Relaxed structures: PtPdNi2Ge4

In PtPdNi2Ge4, every Pt atom was replaced by Co, Ru or Ir. Each began in the structure of PtPdNi2Ge4, and the atoms and the lattice relaxed within its symmetry.

CoPdNi2Ge4 (Pm), relaxed in LDA (VASP):
{"group": "Pm", "cell": {"a": 5.371, "b": 3.366, "c": 5.914, "beta": 90.39}, "sites": [["Co", "1a", 0.502, 0, 0.6951], ["Ge", "1a", 0.1756, 0, 0.4274], ["Ge", "1a", 0.6998, 0, 0.0648], ["Ge", "1b", 0.3108, 0.5, 0.9073], ["Ge", "1b", 0.804, 0.5, 0.603], ["Ni", "1a", 0.0127, 0, 0.8072], ["Ni", "1b", 0.9986, 0.5, 0.1857], ["Pd", "1b", 0.4964, 0.5, 0.3094]]}

RuPdNi2Ge4 (Pm), relaxed in LDA (VASP):
{"group": "Pm", "cell": {"a": 5.548, "b": 3.22, "c": 6.213, "beta": 90.64}, "sites": [["Ge", "1a", 0.1781, 0, 0.4286], ["Ge", "1a", 0.704, 0, 0.06], ["Ge", "1b", 0.297, 0.5, 0.9327], ["Ge", "1b", 0.8165, 0.5, 0.5802], ["Ni", "1a", 0.0069, 0, 0.8074], ["Ni", "1b", 0.9964, 0.5, 0.194], ["Pd", "1b", 0.5009, 0.5, 0.3019], ["Ru", "1a", 0.5003, 0, 0.6951]]}

CoPdNi2Ge4 (Pm), held on the lattice of PtPdNi2Ge4, relaxed in LDA (VASP):
{"group": "Pm", "cell": {"a": 5.439, "b": 3.524, "c": 5.964, "beta": 90.19}, "sites": [["Co", "1a", 0.5002, 0, 0.6984], ["Ge", "1a", 0.1808, 0, 0.4229], ["Ge", "1a", 0.7026, 0, 0.0697], ["Ge", "1b", 0.3072, 0.5, 0.903], ["Ge", "1b", 0.7999, 0.5, 0.6078], ["Ni", "1a", 0.0102, 0, 0.8022], ["Ni", "1b", 0.0004, 0.5, 0.1879], ["Pd", "1b", 0.4986, 0.5, 0.3081]]}
